Relaxed structures: Hf2IrNi3Si4

In Hf2IrNi3Si4, one Ni atom in 12 (8-fold site) was replaced by Al or Co. All runs used one cell of 40 atoms, in which the atoms and the lattice relaxed.

Hf2IrNi3Si4 (P-4m2), relaxed in r2SCAN (our DFT code):
{"group": "P-4m2", "cell": {"a": 3.734, "c": 9.859}, "sites": [["Hf", "2g", 0, 0.5, 0.2498], ["Ir", "1b", 0.5, 0.5, 0], ["Ni", "1a", 0, 0, 0], ["Ni", "2g", 0, 0.5, 0.6324], ["Si", "1c", 0.5, 0.5, 0.5], ["Si", "1d", 0, 0, 0.5], ["Si", "2g", 0, 0.5, 0.8548]]}

Hf2IrNi3Si4 (P-4m2), relaxed in PBEsol (our DFT code):
{"group": "P-4m2", "cell": {"a": 3.73, "c": 9.804}, "sites": [["Hf", "2g", 0, 0.5, 0.2507], ["Ir", "1b", 0.5, 0.5, 0], ["Ni", "1a", 0, 0, 0], ["Ni", "2g", 0, 0.5, 0.6323], ["Si", "1c", 0.5, 0.5, 0.5], ["Si", "1d", 0, 0, 0.5], ["Si", "2g", 0, 0.5, 0.8548]]}

Hf2IrNi3Si4 (P-4m2), relaxed in SOGGA (VASP):
{"group": "P-4m2", "cell": {"a": 3.718, "c": 9.79}, "sites": [["Hf", "2g", 0, 0.5, 0.2511], ["Ir", "1b", 0.5, 0.5, 0], ["Ni", "1a", 0, 0, 0], ["Ni", "2g", 0, 0.5, 0.6326], ["Si", "1c", 0.5, 0.5, 0.5], ["Si", "1d", 0, 0, 0.5], ["Si", "2g", 0, 0.5, 0.8545]]}

Hf2IrNi3Si4 (P-4m2), relaxed in r2SCAN+rVV10 (our DFT code):
{"group": "P-4m2", "cell": {"a": 3.724, "c": 9.843}, "sites": [["Hf", "2g", 0, 0.5, 0.2498], ["Ir", "1b", 0.5, 0.5, 0], ["Ni", "1a", 0, 0, 0], ["Ni", "2g", 0, 0.5, 0.6326], ["Si", "1c", 0.5, 0.5, 0.5], ["Si", "1d", 0, 0, 0.5], ["Si", "2g", 0, 0.5, 0.8547]]}

Hf2IrNi3Si4 (P-4m2), relaxed in HSE06 (our DFT code):
{"group": "P-4m2", "cell": {"a": 3.721, "c": 9.895}, "sites": [["Hf", "2g", 0, 0.5, 0.2494], ["Ir", "1b", 0.5, 0.5, 0], ["Ni", "1a", 0, 0, 0], ["Ni", "2g", 0, 0.5, 0.6332], ["Si", "1c", 0.5, 0.5, 0.5], ["Si", "1d", 0, 0, 0.5], ["Si", "2g", 0, 0.5, 0.8551]]}

Al substituting for Ni (8-fold site) in Hf2IrNi3Si4 (P-4m2), 1 in 12, relaxed in r2SCAN (our DFT code):
{"group": "I-4m2", "cell": {"a": 7.494, "c": 19.745}, "sites": [["Al", "2a", 0, 0, 0], ["Hf", "8i", 0, 0.2463, 0.6258], ["Hf", "8i", 0, 0.2474, 0.1269], ["Ir", "8g", 0.2464, 0.2464, 0], ["Ni", "2b", 0, 0, 0.5], ["Ni", "4f", 0, 0.5, 0.0004], ["Ni", "8i", 0, 0.2499, 0.8137], ["Ni", "8i", 0, 0.2512, 0.317], ["Si", "2c", 0, 0.5, 0.25], ["Si", "2d", 0, 0.5, 0.75], ["Si", "4e", 0, 0, 0.2514], ["Si", "8h", 0.2482, 0.2518, 0.25], ["Si", "8i", 0, 0.2486, 0.4287], ["Si", "8i", 0, 0.2602, 0.9238]]}

Al substituting for Ni (8-fold site) in Hf2IrNi3Si4 (P-4m2), 1 in 12, relaxed in PBEsol (our DFT code):
{"group": "I-4m2", "cell": {"a": 7.482, "c": 19.655}, "sites": [["Al", "2a", 0, 0, 0], ["Hf", "8i", 0, 0.2464, 0.6263], ["Hf", "8i", 0, 0.2479, 0.1274], ["Ir", "8g", 0.2463, 0.2463, 0], ["Ni", "2b", 0, 0, 0.5], ["Ni", "4f", 0, 0.5, 0.0006], ["Ni", "8i", 0, 0.2497, 0.8137], ["Ni", "8i", 0, 0.2512, 0.3169], ["Si", "2c", 0, 0.5, 0.25], ["Si", "2d", 0, 0.5, 0.75], ["Si", "4e", 0, 0, 0.2514], ["Si", "8h", 0.2482, 0.2518, 0.25], ["Si", "8i", 0, 0.2483, 0.4286], ["Si", "8i", 0, 0.2608, 0.9237]]}

Al substituting for Ni (8-fold site) in Hf2IrNi3Si4 (P-4m2), 1 in 12, relaxed in SOGGA (VASP):
{"group": "I-4m2", "cell": {"a": 7.458, "c": 19.625}, "sites": [["Al", "2a", 0, 0, 0], ["Hf", "8i", 0, 0.2465, 0.6265], ["Hf", "8i", 0, 0.248, 0.1275], ["Ir", "8g", 0.2466, 0.2466, 0], ["Ni", "2b", 0, 0, 0.5], ["Ni", "4f", 0, 0.5, 0.0007], ["Ni", "8i", 0, 0.2497, 0.8139], ["Ni", "8i", 0, 0.2511, 0.317], ["Si", "2c", 0, 0.5, 0.25], ["Si", "2d", 0, 0.5, 0.75], ["Si", "4e", 0, 0, 0.2513], ["Si", "8h", 0.2483, 0.2517, 0.25], ["Si", "8i", 0, 0.2483, 0.4284], ["Si", "8i", 0, 0.2609, 0.9237]]}

Al substituting for Ni (8-fold site) in Hf2IrNi3Si4 (P-4m2), 1 in 12, relaxed in r2SCAN+rVV10 (our DFT code):
{"group": "I-4m2", "cell": {"a": 7.476, "c": 19.707}, "sites": [["Al", "2a", 0, 0, 0], ["Hf", "8i", 0, 0.2463, 0.6259], ["Hf", "8i", 0, 0.2476, 0.1269], ["Ir", "8g", 0.2465, 0.2465, 0], ["Ni", "2b", 0, 0, 0.5], ["Ni", "4f", 0, 0.5, 0.0004], ["Ni", "8i", 0, 0.2499, 0.8138], ["Ni", "8i", 0, 0.2512, 0.317], ["Si", "2c", 0, 0.5, 0.25], ["Si", "2d", 0, 0.5, 0.75], ["Si", "4e", 0, 0, 0.2514], ["Si", "8h", 0.2483, 0.2517, 0.25], ["Si", "8i", 0, 0.2486, 0.4286], ["Si", "8i", 0, 0.2603, 0.9238]]}

Al substituting for Ni (8-fold site) in Hf2IrNi3Si4 (P-4m2), 1 in 12, relaxed in HSE06 (our DFT code):
{"group": "I-4m2", "cell": {"a": 7.482, "c": 19.75}, "sites": [["Al", "2a", 0, 0, 0], ["Hf", "8i", 0, 0.2471, 0.6258], ["Hf", "8i", 0, 0.2473, 0.1268], ["Ir", "8g", 0.2469, 0.2469, 0], ["Ni", "2b", 0, 0, 0.5], ["Ni", "4f", 0, 0.5, 0.0004], ["Ni", "8i", 0, 0.2499, 0.8138], ["Ni", "8i", 0, 0.2512, 0.3171], ["Si", "2c", 0, 0.5, 0.25], ["Si", "2d", 0, 0.5, 0.75], ["Si", "4e", 0, 0, 0.2514], ["Si", "8h", 0.2484, 0.2516, 0.25], ["Si", "8i", 0, 0.2479, 0.4289], ["Si", "8i", 0, 0.2593, 0.924]]}

Co substituting for Ni (8-fold site) in Hf2IrNi3Si4 (P-4m2), 1 in 12, relaxed in r2SCAN (our DFT code):
{"group": "I-4m2", "cell": {"a": 7.482, "c": 19.643}, "sites": [["Co", "2a", 0, 0, 0], ["Hf", "8i", 0, 0.2487, 0.1246], ["Hf", "8i", 0, 0.2508, 0.6245], ["Ir", "8g", 0.2485, 0.2485, 0.5], ["Ni", "2b", 0, 0, 0.5], ["Ni", "4f", 0, 0.5, 0.5], ["Ni", "8i", 0, 0.2496, 0.3157], ["Ni", "8i", 0, 0.2506, 0.8165], ["Si", "2c", 0, 0.5, 0.25], ["Si", "2d", 0, 0.5, 0.75], ["Si", "4e", 0, 0, 0.2497], ["Si", "8h", 0.2495, 0.2505, 0.75], ["Si", "8i", 0, 0.2457, 0.9286], ["Si", "8i", 0, 0.2494, 0.4272]]}

Co substituting for Ni (8-fold site) in Hf2IrNi3Si4 (P-4m2), 1 in 12, relaxed in PBEsol (our DFT code):
{"group": "I-4m2", "cell": {"a": 7.472, "c": 19.538}, "sites": [["Co", "2a", 0, 0, 0], ["Hf", "8i", 0, 0.2487, 0.125], ["Hf", "8i", 0, 0.2507, 0.6249], ["Ir", "8g", 0.2485, 0.2485, 0.5], ["Ni", "2b", 0, 0, 0.5], ["Ni", "4f", 0, 0.5, 0.5001], ["Ni", "8i", 0, 0.2496, 0.3157], ["Ni", "8i", 0, 0.2506, 0.8165], ["Si", "2c", 0, 0.5, 0.25], ["Si", "2d", 0, 0.5, 0.75], ["Si", "4e", 0, 0, 0.2497], ["Si", "8h", 0.2495, 0.2505, 0.75], ["Si", "8i", 0, 0.2458, 0.9286], ["Si", "8i", 0, 0.2496, 0.4272]]}

Co substituting for Ni (8-fold site) in Hf2IrNi3Si4 (P-4m2), 1 in 12, relaxed in SOGGA (VASP):
{"group": "I-4m2", "cell": {"a": 7.447, "c": 19.509}, "sites": [["Co", "2a", 0, 0, 0], ["Hf", "8i", 0, 0.2488, 0.1251], ["Hf", "8i", 0, 0.2508, 0.625], ["Ir", "8g", 0.2485, 0.2485, 0.5], ["Ni", "2b", 0, 0, 0.5], ["Ni", "4f", 0, 0.5, 0.5001], ["Ni", "8i", 0, 0.2496, 0.3158], ["Ni", "8i", 0, 0.2506, 0.8167], ["Si", "2c", 0, 0.5, 0.25], ["Si", "2d", 0, 0.5, 0.75], ["Si", "4e", 0, 0, 0.2496], ["Si", "8h", 0.2494, 0.2506, 0.75], ["Si", "8i", 0, 0.2458, 0.9284], ["Si", "8i", 0, 0.2496, 0.4271]]}

Co substituting for Ni (8-fold site) in Hf2IrNi3Si4 (P-4m2), 1 in 12, relaxed in r2SCAN+rVV10 (our DFT code):
{"group": "I-4m2", "cell": {"a": 7.463, "c": 19.603}, "sites": [["Co", "2a", 0, 0, 0], ["Hf", "8i", 0, 0.2487, 0.1246], ["Hf", "8i", 0, 0.2509, 0.6245], ["Ir", "8g", 0.2485, 0.2485, 0.5], ["Ni", "2b", 0, 0, 0.5], ["Ni", "4f", 0, 0.5, 0.5], ["Ni", "8i", 0, 0.2496, 0.3158], ["Ni", "8i", 0, 0.2506, 0.8166], ["Si", "2c", 0, 0.5, 0.25], ["Si", "2d", 0, 0.5, 0.75], ["Si", "4e", 0, 0, 0.2497], ["Si", "8h", 0.2495, 0.2505, 0.75], ["Si", "8i", 0, 0.2457, 0.9285], ["Si", "8i", 0, 0.2494, 0.4272]]}

Co substituting for Ni (8-fold site) in Hf2IrNi3Si4 (P-4m2), 1 in 12, relaxed in HSE06 (our DFT code):
{"group": "I-4m2", "cell": {"a": 7.472, "c": 19.628}, "sites": [["Co", "2a", 0, 0, 0], ["Hf", "8i", 0, 0.2488, 0.1246], ["Hf", "8i", 0, 0.2511, 0.6245], ["Ir", "8g", 0.2486, 0.2486, 0.5], ["Ni", "2b", 0, 0, 0.5], ["Ni", "4f", 0, 0.5, 0.5001], ["Ni", "8i", 0, 0.2495, 0.3157], ["Ni", "8i", 0, 0.2506, 0.8166], ["Si", "2c", 0, 0.5, 0.25], ["Si", "2d", 0, 0.5, 0.75], ["Si", "4e", 0, 0, 0.2496], ["Si", "8h", 0.2494, 0.2506, 0.75], ["Si", "8i", 0, 0.2449, 0.9289], ["Si", "8i", 0, 0.2492, 0.4274]]}
